Relaxed structures: BaZrIr6Si4

In BaZrIr6Si4, every Zr atom was replaced by Ti, Nb or Hf. Each began in the structure of BaZrIr6Si4, and the atoms and the lattice relaxed within its symmetry.

BaZrIr6Si4 (P6/mmm), unstable to distortion according to a learned potential, relaxed in PBEsol (Quantum ESPRESSO):
{"group": "P6/mmm", "cell": {"a": 5.539, "c": 7.357}, "sites": [["Ba", "1b", 0, 0, 0.5], ["Ir", "6i", 0, 0.5, 0.2415], ["Si", "2c", "1/3", "2/3", 0], ["Si", "2d", "1/3", "2/3", 0.5], ["Zr", "1a", 0, 0, 0]]}
